Relaxed structures: GaAlP2

One point defect at a time was put into GaAlP2: Al vacancy; Ga vacancy. The perfect cell has 36 atoms. Its lattice was held, and the atoms relaxed.

A neutral Al vacancy in GaAlP2 (P3m1), 36-atom cell, spin-polarized, relaxed in PBE (VASP):
{"group": "R3m", "cell": {"a": 11.651, "c": 19.168}, "sites": [["Al", "3a", 0, 0, 0.5548], ["Al", "3a", 0, 0, 0.8889], ["Al", "18c", 0.0033, 0.3364, 0.8882], ["Ga", "9b", 0.2196, 0.1098, 0.3877], ["Ga", "9b", 0.2222, 0.1111, 0.7224], ["Ga", "9b", 0.2222, 0.4444, 0.7251], ["P", "3a", 0, 0, 0.0136], ["P", "3a", 0, 0, 0.3431], ["P", "3a", 0, 0, 0.6797], ["P", "9b", 0.2161, 0.1081, 0.1817], ["P", "9b", 0.2218, 0.1109, 0.5135], ["P", "9b", 0.2221, 0.111, 0.8471], ["P", "18c", 0.0003, 0.3335, 0.68]]}

A neutral Ga vacancy in GaAlP2 (P3m1), 36-atom cell, spin-polarized, relaxed in PBE (VASP):
{"group": "R3m", "cell": {"a": 11.651, "c": 19.168}, "sites": [["Al", "9b", 0.1091, 0.2181, 0.1085], ["Al", "9b", 0.1109, 0.5554, 0.446], ["Al", "9b", 0.111, 0.2219, 0.4442], ["Ga", "3a", 0, 0, 0.2777], ["Ga", "3a", 0, 0, 0.6126], ["Ga", "18c", 0.0001, 0.3306, 0.9448], ["P", "3a", 0, 0, 0.0642], ["P", "3a", 0, 0, 0.4026], ["P", "3a", 0, 0, 0.737], ["P", "9b", 0.109, 0.218, 0.9037], ["P", "9b", 0.1107, 0.2215, 0.2345], ["P", "9b", 0.1109, 0.2218, 0.5691], ["P", "18c", 0.0004, 0.3335, 0.4031]]}
